Relaxed structures: Bi2O2Se

The amount of Ru in Bi2O2Se was varied, by putting it in place of one Bi atom in cells of 65, 40 and 25 atoms. In each cell the atoms and the lattice relaxed.

Ru substituting for Bi in Bi2O2Se (I4/mmm), 3.85% Ru, spin-polarized, relaxed in r2SCAN:
{"group": "I4", "cell": {"a": 14.012, "c": 12.301}, "sites": [["Bi", "2a", 0, 0, 0.8123], ["Bi", "8c", 0.0375, 0.1874, 0.312], ["Bi", "8c", 0.0398, 0.1941, 0.6102], ["Bi", "8c", 0.0771, 0.3852, 0.1079], ["Bi", "8c", 0.0804, 0.3878, 0.8127], ["Bi", "8c", 0.1501, 0.7745, 0.1055], ["Bi", "8c", 0.1567, 0.7664, 0.8101], ["O", "4b", 0, 0.5, 0.2112], ["O", "8c", 0.0381, 0.6917, 0.212], ["O", "8c", 0.0386, 0.6918, 0.7106], ["O", "8c", 0.0757, 0.8857, 0.21], ["O", "8c", 0.0765, 0.8835, 0.7106], ["O", "8c", 0.1527, 0.2682, 0.7131], ["O", "8c", 0.1543, 0.2689, 0.2112], ["Ru", "2a", 0, 0, 0.1033], ["Se", "2a", 0, 0, 0.4558], ["Se", "8c", 0.0365, 0.1787, 0.9782], ["Se", "8c", 0.0762, 0.3861, 0.4629], ["Se", "8c", 0.155, 0.7665, 0.4594]]}

Ru substituting for Bi in Bi2O2Se (I4/mmm), 3.85% Ru, spin-polarized, relaxed in PBEsol:
{"group": "I4", "cell": {"a": 13.933, "c": 12.137}, "sites": [["Bi", "2a", 0, 0, 0.8196], ["Bi", "8c", 0.0379, 0.1886, 0.3126], ["Bi", "8c", 0.039, 0.1924, 0.6076], ["Bi", "8c", 0.0773, 0.3849, 0.1063], ["Bi", "8c", 0.0786, 0.3864, 0.8151], ["Bi", "8c", 0.1519, 0.7716, 0.1051], ["Bi", "8c", 0.1553, 0.7684, 0.8135], ["O", "4b", 0, 0.5, 0.211], ["O", "8c", 0.038, 0.6922, 0.2117], ["O", "8c", 0.0386, 0.6916, 0.7114], ["O", "8c", 0.075, 0.8869, 0.2074], ["O", "8c", 0.0771, 0.8837, 0.7111], ["O", "8c", 0.1532, 0.2691, 0.7124], ["O", "8c", 0.1539, 0.2686, 0.2112], ["Ru", "2a", 0, 0, 0.1083], ["Se", "2a", 0, 0, 0.4607], ["Se", "8c", 0.0365, 0.1797, 0.9735], ["Se", "8c", 0.0763, 0.3854, 0.4624], ["Se", "8c", 0.1543, 0.7684, 0.461]]}

Ru substituting for Bi in Bi2O2Se (I4/mmm), 6.25% Ru, spin-polarized, relaxed in r2SCAN:
{"group": "P4mm", "cell": {"a": 7.759, "c": 12.267}, "sites": [["Bi", "1a", 0, 0, 0.1513], ["Bi", "1a", 0, 0, 0.8507], ["Bi", "1b", 0.5, 0.5, 0.1465], ["Bi", "2c", 0, 0.5, 0.1507], ["Bi", "2c", 0, 0.5, 0.8572], ["Bi", "4d", 0.2495, 0.2495, 0.3563], ["Bi", "4d", 0.255, 0.255, 0.6535], ["O", "4e", 0, 0.2473, 0.2469], ["O", "4e", 0, 0.2487, 0.7512], ["O", "4f", 0.2466, 0.5, 0.2503], ["O", "4f", 0.2529, 0.5, 0.753], ["Ru", "1b", 0.5, 0.5, 0.8564], ["Se", "1a", 0, 0, 0.4894], ["Se", "1b", 0.5, 0.5, 0.4976], ["Se", "2c", 0, 0.5, 0.4951], ["Se", "4d", 0.2647, 0.2647, 0.9892]]}

Ru substituting for Bi in Bi2O2Se (I4/mmm), 6.25% Ru, spin-polarized, relaxed in PBEsol (doubtful):
{"group": "P4mm", "cell": {"a": 7.714, "c": 12.093}, "sites": [["Bi", "1a", 0, 0, 0.1486], ["Bi", "1a", 0, 0, 0.8509], ["Bi", "1b", 0.5, 0.5, 0.1417], ["Bi", "2c", 0, 0.5, 0.1484], ["Bi", "2c", 0, 0.5, 0.8583], ["Bi", "4d", 0.2495, 0.2495, 0.3578], ["Bi", "4d", 0.257, 0.257, 0.6521], ["O", "4e", 0, 0.247, 0.2459], ["O", "4e", 0, 0.2495, 0.7509], ["O", "4f", 0.2454, 0.5, 0.2508], ["O", "4f", 0.2577, 0.5, 0.7569], ["Ru", "1b", 0.5, 0.5, 0.8637], ["Se", "1a", 0, 0, 0.4904], ["Se", "1b", 0.5, 0.5, 0.4979], ["Se", "2c", 0, 0.5, 0.4979], ["Se", "4d", 0.2725, 0.2725, 0.9851]]}

Ru substituting for Bi in Bi2O2Se (I4/mmm), 10% Ru, spin-polarized, relaxed in r2SCAN:
{"group": "I4", "cell": {"a": 8.671, "c": 12.468}, "sites": [["Bi", "2a", 0, 0, 0.9468], ["Bi", "8c", 0.1003, 0.7084, 0.4429], ["Bi", "8c", 0.1096, 0.697, 0.7467], ["O", "4b", 0, 0.5, 0.3518], ["O", "8c", 0.1009, 0.2026, 0.3508], ["O", "8c", 0.1052, 0.2008, 0.8485], ["Ru", "2a", 0, 0, 0.2091], ["Se", "2a", 0, 0, 0.5964], ["Se", "8c", 0.0896, 0.7417, 0.1222]]}

Ru substituting for Bi in Bi2O2Se (I4/mmm), 10% Ru, spin-polarized, relaxed in PBEsol:
{"group": "I4", "cell": {"a": 8.618, "c": 12.238}, "sites": [["Bi", "2a", 0, 0, 0.9519], ["Bi", "8c", 0.1015, 0.7097, 0.445], ["Bi", "8c", 0.1058, 0.697, 0.744], ["O", "4b", 0, 0.5, 0.3536], ["O", "8c", 0.0972, 0.1976, 0.3463], ["O", "8c", 0.1066, 0.2009, 0.848], ["Ru", "2a", 0, 0, 0.2177], ["Se", "2a", 0, 0, 0.5993], ["Se", "8c", 0.0887, 0.7459, 0.1226]]}
